Relaxed structures: Na4TeO5

Hydrostatic pressure was applied to Na4TeO5. The atoms and the lattice relaxed at each pressure.

Na4TeO5 (P-1), relaxed in PBE (VASP):
{"group": "P-1", "cell": {"a": 5.774, "b": 5.816, "c": 8.633, "alpha": 108.68, "beta": 101.53, "gamma": 102.56}, "sites": [["Na", "1b", 0, 0, 0.5], ["Na", "1d", 0.5, 0, 0], ["Na", "2i", 0.2101, 0.4143, 0.8999], ["Na", "2i", 0.2965, 0.6037, 0.5994], ["Na", "2i", 0.4133, 0.796, 0.3014], ["O", "2i", 0.0549, 0.5192, 0.3124], ["O", "2i", 0.1148, 0.8459, 0.0381], ["O", "2i", 0.1932, 0.984, 0.76], ["O", "2i", 0.3112, 0.1746, 0.4008], ["O", "2i", 0.3946, 0.3679, 0.1543], ["Te", "2i", 0.1039, 0.1963, 0.2028]]}

Na4TeO5 (P-1), at 4 GPa, relaxed in PBE (VASP):
{"group": "P-1", "cell": {"a": 5.665, "b": 5.672, "c": 8.487, "alpha": 108.93, "beta": 101.46, "gamma": 102.42}, "sites": [["Na", "1b", 0, 0, 0.5], ["Na", "1d", 0.5, 0, 0], ["Na", "2i", 0.215, 0.4202, 0.9013], ["Na", "2i", 0.2956, 0.601, 0.5987], ["Na", "2i", 0.4242, 0.8023, 0.3053], ["O", "2i", 0.0573, 0.5306, 0.3163], ["O", "2i", 0.1154, 0.8411, 0.0384], ["O", "2i", 0.1975, 0.9838, 0.7592], ["O", "2i", 0.3145, 0.1789, 0.4056], ["O", "2i", 0.4, 0.3711, 0.1545], ["Te", "2i", 0.1051, 0.1994, 0.2045]]}

Na4TeO5 (P-1), at 8 GPa, relaxed in PBE (VASP):
{"group": "P-1", "cell": {"a": 5.564, "b": 5.586, "c": 8.366, "alpha": 109.06, "beta": 101.35, "gamma": 102.25}, "sites": [["Na", "1c", 0, 0.5, 0], ["Na", "1h", 0.5, 0.5, 0.5], ["Na", "2i", 0.0011, 0.6964, 0.4013], ["Na", "2i", 0.4788, 0.684, 0.902], ["Na", "2i", 0.4987, 0.1229, 0.6925], ["O", "2i", 0.2014, 0.9228, 0.0391], ["O", "2i", 0.2189, 0.2488, 0.8454], ["O", "2i", 0.22, 0.7396, 0.6808], ["O", "2i", 0.2248, 0.4414, 0.2411], ["O", "2i", 0.2273, 0.0922, 0.4092], ["Te", "2i", 0.0039, 0.0998, 0.2057]]}

Na4TeO5 (P-1), at 12 GPa, relaxed in PBE (VASP):
{"group": "P-1", "cell": {"a": 5.477, "b": 5.522, "c": 8.261, "alpha": 109.1, "beta": 101.23, "gamma": 102.11}, "sites": [["Na", "1c", 0, 0.5, 0], ["Na", "1h", 0.5, 0.5, 0.5], ["Na", "2i", 0.0003, 0.6958, 0.4011], ["Na", "2i", 0.4774, 0.6822, 0.9025], ["Na", "2i", 0.4997, 0.8745, 0.3088], ["O", "2i", 0.2048, 0.9227, 0.0397], ["O", "2i", 0.2208, 0.2513, 0.8453], ["O", "2i", 0.2247, 0.7384, 0.6786], ["O", "2i", 0.2249, 0.4438, 0.2412], ["O", "2i", 0.228, 0.0929, 0.412], ["Te", "2i", 0.0029, 0.1002, 0.2066]]}

Na4TeO5 (P-1), at 16 GPa, relaxed in PBE (VASP):
{"group": "P-1", "cell": {"a": 5.404, "b": 5.468, "c": 8.172, "alpha": 109.1, "beta": 101.16, "gamma": 102.01}, "sites": [["Na", "1c", 0, 0.5, 0], ["Na", "1h", 0.5, 0.5, 0.5], ["Na", "2i", 0.0004, 0.3048, 0.5991], ["Na", "2i", 0.4765, 0.6808, 0.9028], ["Na", "2i", 0.4983, 0.8726, 0.3095], ["O", "2i", 0.2077, 0.9226, 0.0404], ["O", "2i", 0.2223, 0.2533, 0.8454], ["O", "2i", 0.225, 0.4455, 0.2412], ["O", "2i", 0.2285, 0.0934, 0.4145], ["O", "2i", 0.2286, 0.7375, 0.6768], ["Te", "2i", 0.002, 0.1004, 0.2074]]}
